Relaxed structures: Sc4InN5

In Sc4InN5, one Sc atom in 12 was replaced by Al, Ti or Mn. All runs used one cell of 30 atoms, in which the atoms and the lattice relaxed.

Al substituting for Sc in Sc4InN5 (I4/m), 1 in 12, relaxed in PBE (VASP):
30
Lattice="-7.1901 -0.0001 0 -0.0001 -7.1659 0 3.5951 3.583 6.7887" pbc="T T T"
N -4.954 -6.408 0.004
Sc -2.862 -5.729 0.019
Sc -5.768 -4.313 0.011
N -3.597 -3.586 0.003
Sc -1.431 -2.878 0.016
N -6.424 -2.219 0.005
Sc -4.315 -1.431 0
N -2.233 -0.772 0.007
In -0.005 0.001 0.005
N -0.753 -4.964 0.069
N -2.752 -5.752 2.263
Al -0.712 -5.023 2.263
N -5.897 -4.355 2.263
In -3.578 -3.581 2.263
N -1.356 -2.866 2.263
Sc 0.719 -2.188 2.263
N -4.371 -1.356 2.263
Sc -2.146 -0.697 2.263
N -0.037 0.112 2.263
Sc -5.063 0.727 2.263
Sc 1.422 -4.313 4.515
N -3.597 -3.586 4.523
Sc -1.431 -2.878 4.509
N 0.766 -2.219 4.52
Sc -4.315 -1.431 4.525
N -2.233 -0.772 4.518
In -0.005 0.001 4.521
N 2.236 0.758 4.522
Sc -2.862 1.437 4.507
N -0.753 2.202 4.457

Ti substituting for Sc in Sc4InN5 (I4/m), 1 in 12, spin-polarized, relaxed in PBE (VASP):
30
Lattice="-7.184 0.0049 0 0.0049 -7.1834 0 3.5896 3.5892 6.7962" pbc="T T T"
N -4.958 -6.43 0.003
Sc -2.859 -5.752 0.017
N -3.593 -3.592 0.016
Sc -1.427 -2.874 0.002
Sc -4.314 -1.427 0.006
N -2.221 -0.757 0.005
N -0.742 -4.978 0.078
N -2.775 -5.77 2.265
Ti -0.707 -4.962 2.265
N -5.901 -4.36 2.265
In -3.587 -3.58 2.265
N -1.341 -2.916 2.265
Sc 0.725 -2.165 2.265
N -4.347 -1.376 2.265
Sc -2.141 -0.693 2.265
N -0.019 0.058 2.265
Sc -5.059 0.721 2.265
Sc 1.429 -4.32 4.532
N -3.593 -3.592 4.515
Sc -1.427 -2.874 4.528
N 0.759 -2.214 4.533
Sc -4.314 -1.427 4.524
N -2.221 -0.757 4.526
In 0.001 -0.01 4.537
N 2.221 0.749 4.528
Sc -2.863 1.432 4.513
N -0.747 2.205 4.453
Sc -2.165 -0.726 6.794
N -2.836 1.38 6.794
In -3.593 3.584 6.789

Mn substituting for Sc in Sc4InN5 (I4/m), 1 in 12, spin-polarized, relaxed in PBE (VASP):
30
Lattice="-7.184 0.0039 0 0.0039 -7.1631 0 3.5901 3.5796 6.7798" pbc="T T T"
N -4.955 -6.411 0.011
Sc -2.851 -5.727 0.025
Sc -5.771 -4.319 0.01
N -3.59 -3.586 0.019
Sc -1.421 -2.88 0.026
N -6.424 -2.215 0.004
Sc -4.313 -1.424 0.009
N -2.225 -0.761 0.008
N -0.739 -4.971 0.066
N -2.735 -5.736 2.26
Mn -0.727 -4.965 2.26
N -5.903 -4.342 2.26
In -3.562 -3.563 2.26
N -1.343 -2.878 2.26
Sc 0.725 -2.204 2.26
N -4.357 -1.358 2.26
Sc -2.13 -0.67 2.26
N -0.036 0.105 2.26
Sc -5.099 0.73 2.26
Sc 1.413 -4.323 4.51
N -3.59 -3.586 4.501
Sc -1.421 -2.88 4.494
N 0.76 -2.219 4.515
Sc -4.313 -1.424 4.511
N -2.225 -0.761 4.512
In -0.004 -0.011 4.527
N 2.225 0.749 4.509
Sc -2.855 1.437 4.495
N -0.743 2.192 4.453
In 3.586 3.569 6.772
